Computed properties of Mn2Zr2CSi2 (I4/mmm)

Mn2Zr2CSi2 was derived from Mn2Zr2CGe2 (I4/mmm) by replacing Ge by Si.

We optimised the atoms and lattice with plane-wave PBEsol in VASP, keeping the symmetry. We then ran the hybrid HSE06 (our DFT code) on the result.

Computing times, on virtual CPUs of a shared AMD EPYC server
Method | k-points | One run
PBEsol (VASP) | 9×9×9 | not given
r2SCAN (our DFT code) | 9×9×9 | 57 s on 1 CPU
HSE06 (our DFT code) | 7×7×7 | 59 s on 6 CPUs
HSEsol (our DFT code) | 7×7×7 | 52 s on 6 CPUs
RPA@PBEsol (VASP) | n/a | not given
PBEsol+DMFT (w2dynamics) | 10×10×10 | not given
One run is the wall time to compute the 7-atom cell from scratch, at fixed geometry with those k-points, plus any analysis of its bands, orbitals and charges, which differs between methods. The RPA's time for a cell covers about twenty starts of its program, on the primitive cell and several k-meshes, which count as one run. DMFT's k-points and times are for primitive cells, which can have fewer atoms, and one run covers its bands and all the iterations of its loop.

The formation energy's elemental references include diamond-cubic C and antiferromagnetic fcc Mn. The anisotropy is the energy with the spins across an axis, as a mean over such directions, less that with them along it. Here that axis is the crystal's main axis of symmetry. It is the spin-orbit part alone, with no dipolar or shape energy, for a perfectly ordered crystal at 0 K, from the magnetic force theorem on a finer k-mesh than the one listed (in the first method, 17×17×17). In tests on 17 metals, PBEsol gave the measured sign for 16, but came within a factor of two for only 10. HSE06 tends to make a metal's bands too wide and its moments too large, so a GGA is often nearer to measurement. Bulk Mn2Zr2CSi2 was computed with parallel spins. At its relaxed geometry under PBEsol, the lower of two antiparallel starts ends within 15 meV per magnetic atom, so the true order is left open. A review of the runs doubts the spin moment per atom and formation energy from HSE06 (our DFT code) and HSEsol (our DFT code), as the run may have ended in a false, metastable or unconverged electronic or spin state.

Property | Method and value
Formation energy (eV/atom) | PBEsol gives −0.738
Spin moment per atom (μB) | PBEsol gives 0.26, HSE06 gives 0.46
Volume per atom (Å³) | PBEsol gives 13.61
Magnetocrystalline anisotropy (positive for an easy axis), in meV/atom | PBEsol gives −0.002

It has no band gap in PBEsol, and the states at the Fermi level are mainly Mn d and Zr d. It has none in HSE06 or HSEsol either. r2SCAN in our DFT code disagrees on the spin moment per atom, giving 0.88 μB. Dynamical mean-field theory (PBEsol+DMFT in w2dynamics; U = 6 eV and J = 0.76 eV on Mn d) describes the paramagnet at 600 K. Such results depend on U and J. The paramagnet is a metal whose quasiparticles are damped, so its mass enhancement is rough. It has a mass enhancement of 2.0 and unscreened d moments of up to 0.8 μB.

At 0 K, PBEsol in our DFT code finds no imaginary vibration at the zone centre, though the machine-learned potential SevenNet-l3i5 finds a vibration that is very soft or unstable. The RPA's numerical error is about 5 meV per atom in a crystal with a clear gap and 15 in one without (40 in a magnetic metal), or at times three times that, so it doesn't resolve smaller differences. Its formation energies count from magnetic elements whose own energies can be 0.1 to 0.2 eV per atom off. In RPA@PBEsol (VASP), at the PBEsol geometry and so with some strain energy, this crystal's formation energy from the elements is −0.633 eV/atom.

data_Mn2Zr2CSi2
_symmetry_space_group_name_H-M 'I4/mmm'
_symmetry_Int_Tables_number 139
_cell_length_a 3.765
_cell_length_b 3.765
_cell_length_c 13.44
_cell_angle_alpha 90
_cell_angle_beta 90
_cell_angle_gamma 90
loop_
_atom_site_label
_atom_site_fract_x
_atom_site_fract_y
_atom_site_fract_z
C1 0 0 0
Mn1 0 0.5 0
Si1 0 0 0.3803
Zr1 0 0 0.1721